K2In2IBr5 (P1)

K2In2IBr5 was modelled from KInCl3 (R3) by replacing Cl by I, then replacing 83.3% of the I by Br in an ordered pattern.

HSE06: hybrid DFT (our DFT code), gave the structure
r2SCAN: meta-GGA DFT (our DFT code), relaxed for itself
HISS+SOC: hybrid DFT (our DFT code), relaxed for itself

Computing times, on virtual CPUs of a shared AMD EPYC server
Method | k-points | One run
HSE06 (our DFT code) | 4×4×4 | 2 min on 4 CPUs
r2SCAN (our DFT code) | 4×4×4 | 2.9 min on 1 CPU
r2SCAN+D3(BJ) (our DFT code) | 4×4×4 | 62 s on 1 CPU
SCAN+rVV10 (VASP) | 4×4×4 | not given
HISS+SOC (our DFT code) | 2×2×2 | 4.2 min on 2 CPUs
One run is the wall time to compute the 10-atom cell from scratch, at fixed geometry with those k-points, plus any analysis of its bands, orbitals and charges, which differs between methods. Semilocal runs correct the energies, forces and stresses of HISS+SOC (our DFT code) for a coarse k-mesh, and a single run's time leaves them out.

The formation energy's elemental references include the Br2 molecule and the I2 molecule. HISS is a doubly range-separated hybrid on PBE, with exact exchange only at middle range.

The crystal is triclinic (P1). Its primitive cell in POSCAR format:
K2In2IBr5
1.0
3.9527 2.3063 6.8459
-4.1358 2.2745 6.9673
-0.1191 -4.663 6.9353
Br I K In
5 1 2 2
Direct
0.1845 0.9705 0.5275
0.9805 0.5206 0.1637
0.5296 0.179 0.975
0.4235 0.6249 0.0842
0.6321 0.0966 0.4145
0.0686 0.427 0.6384
0.9947 0.9739 0.0166
0.5188 0.513 0.5023
0.7732 0.8075 0.7927
0.3022 0.2947 0.2928

Property | Method and value
Band gap (eV) | HSE06 gives 2.11, r2SCAN gives 1.46, HISS+SOC gives 2.30
Formation energy (eV/atom) | HSE06 gives −1.287, r2SCAN gives −1.406
Volume per atom (Å³) | HSE06 gives 38.89, r2SCAN gives 37.80, HISS+SOC gives 38.19
Harmonic-mean hole mass (m_e) | r2SCAN gives 0.89

In HSE06 the gap is indirect. The machine-learned potential PET-OMAD-S+D3(BJ) disagrees on the volume per atom, giving 34.02 Å³. PBEsol in our DFT code disagrees on the band gap, giving 0.88 eV.

At 0 K, the machine-learned potential PET-OMAD-S+D3(BJ) finds a vibration that is very soft or unstable. Its HSE06 energy of mixing from KInI3 and KInBr3 in the R3 structure is +5 meV/atom.